Relaxed structures: BiOI

Biaxial strain was applied to BiOI in the (001) plane. Positive strain is tensile. The atoms and the rest of the lattice relaxed, so that the only stress is the imposed one.

BiOI (P4/nmm), relaxed in r2SCAN+D3(BJ) (VASP):
{"group": "P4/nmm", "origin": 2, "cell": {"a": 3.988, "c": 9.249}, "sites": [["Bi", "2c", 0.25, 0.25, 0.868], ["I", "2c", 0.25, 0.25, 0.3307], ["O", "2a", 0.25, 0.75, 0]]}

BiOI (P4/nmm), -0.8% biaxial strain in the (001) plane, relaxed in PBE+D3(BJ) (VASP):
{"group": "P4/nmm", "origin": 2, "cell": {"a": 3.969, "c": 9.192}, "sites": [["Bi", "2c", 0.25, 0.25, 0.8639], ["I", "2c", 0.25, 0.25, 0.3368], ["O", "2a", 0.25, 0.75, 0]]}

BiOI (P4/nmm), -0.8% biaxial strain in the (001) plane, relaxed in r2SCAN+D3(BJ) (VASP):
{"group": "P4/nmm", "origin": 2, "cell": {"a": 3.956, "c": 9.333}, "sites": [["Bi", "2c", 0.25, 0.25, 0.8679], ["I", "2c", 0.25, 0.25, 0.3307], ["O", "2a", 0.25, 0.75, 0]]}

BiOI (P4/nmm), +0.8% biaxial strain in the (001) plane, relaxed in PBE+D3(BJ) (VASP):
{"group": "P4/nmm", "origin": 2, "cell": {"a": 4.033, "c": 9.036}, "sites": [["Bi", "2c", 0.25, 0.25, 0.8643], ["I", "2c", 0.25, 0.25, 0.3363], ["O", "2a", 0.25, 0.75, 0]]}

BiOI (P4/nmm), +0.8% biaxial strain in the (001) plane, relaxed in r2SCAN+D3(BJ) (VASP):
{"group": "P4/nmm", "origin": 2, "cell": {"a": 4.02, "c": 9.176}, "sites": [["Bi", "2c", 0.25, 0.25, 0.8684], ["I", "2c", 0.25, 0.25, 0.3302], ["O", "2a", 0.25, 0.75, 0]]}

BiOI (P4/nmm), +1.6% biaxial strain in the (001) plane, relaxed in PBE+D3(BJ) (VASP):
{"group": "P4/nmm", "origin": 2, "cell": {"a": 4.065, "c": 8.952}, "sites": [["Bi", "2c", 0.25, 0.25, 0.8644], ["I", "2c", 0.25, 0.25, 0.3362], ["O", "2a", 0.25, 0.75, 0]]}

BiOI (P4/nmm), +1.6% biaxial strain in the (001) plane, relaxed in r2SCAN+D3(BJ) (VASP):
{"group": "P4/nmm", "origin": 2, "cell": {"a": 4.051, "c": 9.094}, "sites": [["Bi", "2c", 0.25, 0.25, 0.8686], ["I", "2c", 0.25, 0.25, 0.3301], ["O", "2a", 0.25, 0.75, 0]]}

BiOI (P4/nmm), +1.6% biaxial strain in the (001) plane, other dimensions held, relaxed in PBE+D3(BJ) (VASP):
{"group": "P4/nmm", "origin": 2, "cell": {"a": 4.065, "c": 9.119}, "sites": [["Bi", "2c", 0.25, 0.25, 0.8666], ["I", "2c", 0.25, 0.25, 0.3322], ["O", "2a", 0.25, 0.75, 0]]}

BiOI (P4/nmm), +1.6% biaxial strain in the (001) plane, other dimensions held, relaxed in r2SCAN+D3(BJ) (VASP):
{"group": "P4/nmm", "origin": 2, "cell": {"a": 4.051, "c": 9.254}, "sites": [["Bi", "2c", 0.25, 0.25, 0.8707], ["I", "2c", 0.25, 0.25, 0.3261], ["O", "2a", 0.25, 0.75, 0]]}
